Hexagonal ZrReS4 from first principles

This crystal was derived from MoReS4 (P-6m2; itself made from MoS2 by substitution) by replacing Mo by Zr.

Method
We optimised the atoms and lattice with plane-wave PBE+D3(BJ) in GPAW, keeping the symmetry.

Computing times, on virtual CPUs of a shared Intel Xeon (Granite Rapids) server
Method | k-points | One run
PBE+D3(BJ) (GPAW) | 14×14×3 | 97 s on 8 CPUs
r2SCAN (our DFT code) | 14×14×3 | not given
One run is the wall time to compute the 6-atom cell from scratch, at fixed geometry with those k-points, plus any analysis of its bands, orbitals and charges, which differs between methods.

A machine-learned potential finds that this structure, once disturbed, distorts and gains at least 5 meV per atom. The density of states is a broadened average over interpolated bands, and can be 20% or more from the value at the Fermi level itself. The formation energy's elemental references include the S8 molecule. The spins were started parallel, and another order may lie lower.

Structure
The crystal is hexagonal (P-6m2). Its primitive cell in extended XYZ format, in Å:
6
Lattice="3.3731 0 0 -1.6866 2.9212 0 0 0 11.7263" pbc="T T T"
S 1.687 0.974 4.245
S 0 1.947 1.428
S 1.687 0.974 7.481
S 0 1.947 10.298
Zr 0 1.947 5.863
Re 1.687 0.974 0

Properties
Method | Formation energy (eV/atom) | Spin moment per atom (μB) | Volume per atom (Å³) | Density of states at E_F (states/eV per atom)
PBE+D3(BJ) | −0.919 | 0.03 | 19.26 | 0.55

It has no band gap in PBE+D3(BJ), and the states at the Fermi level are mainly Re d and Zr d. Local-orbital vdW-DF in the program SIESTA disagrees on the volume per atom, giving 21.78 Å³. PBEsol+D3(BJ)-ATM in our DFT code has no result, as its electronic state failed the program's own checks.